BaNbP2O8 (P-3m1)

The starting structure is a calculated one from the Alexandria database (agm002175954).

How was it computed?
r2SCAN: meta-GGA DFT (VASP), gave the structure
SevenNet-0: machine-learned potential, relaxed for itself

Computing times, on virtual CPUs of a shared Intel Xeon server
Method | k-points | One run
r2SCAN (VASP) | 7×7×4 | not given
r2SCAN (GPAW) | 7×7×4 | 12 min on 8 CPUs
TM (VASP) | 7×7×4 | not given
rSCAN (VASP) | 7×7×4 | not given
SevenNet-0 | n/a | under 1 s on 1 CPU
PBEsol+DMFT (w2dynamics) | 8×8×4 | not given
One run is the wall time to compute the 12-atom cell from scratch, at fixed geometry with those k-points, plus any analysis of its bands, orbitals and charges, which differs between methods. DMFT's k-points and times are for primitive cells, which can have fewer atoms, and one run covers its bands and all the iterations of its loop.

The formation energy's elemental references include orthorhombic P. The density of states is a broadened average over interpolated bands, and can be 20% or more from the value at the Fermi level itself. The k-mesh alone can make changes of about 3% in the density of states, so its trend here is hardly resolved. A review of the runs doubts the band gap and density of states from r2SCAN (VASP), TM (VASP) and rSCAN (VASP), as a missing or small moment may come from starting with too little spin, or none. A review of the runs doubts the density of states, as the average over energy may be far from the value at the Fermi level itself, and can even change the other way.

Where are the atoms?
The crystal is trigonal, P-3m1 (No. 164), with a = 5.245 Å, c = 7.404 Å. Its sites are O 2d (1/3, 2/3, 0.056), 6i (0.1746, 0.3492, 0.331); P 2d (1/3, 2/3, 0.259); Nb 1b (0, 0, 1/2); Ba 1a (0, 0, 0).

What is known of its stability?
At 0 K, SevenNet-0 finds it unstable, with imaginary vibration at the zone centre (down to 42i cm⁻¹).

What does the calculation predict?
Property | Method and value
Formation energy (eV/atom) | r2SCAN gives −2.818, SevenNet-0 gives −2.570
Volume per atom (Å³) | r2SCAN gives 14.70, SevenNet-0 gives 15.28
Bulk modulus (GPa) | SevenNet-0 gives 64
Density of states within 0.4 eV of E_F (states/eV per atom) | r2SCAN gives 0.38

It has no band gap in r2SCAN, and the states at the Fermi level are mainly Nb d. The hybrid HSE06 in the program VASP has no result, as it failed a test of convergence. The hybrid HSE12 in the program VASP has no result, as it failed a test of convergence. Dynamical mean-field theory (PBEsol+DMFT in w2dynamics; U = 3.1 eV and J = 0.48 eV on Nb d; a static U of 8 eV on O p and 2 eV on P p) describes the paramagnet at 600 K. Such results depend on U and J, and some true Mott insulators stay metals. The paramagnet is a bad metal, in which d electrons of Nb scatter too strongly to form quasiparticles, so it has no mass enhancement. It has unscreened d moments of up to 0.9 μB.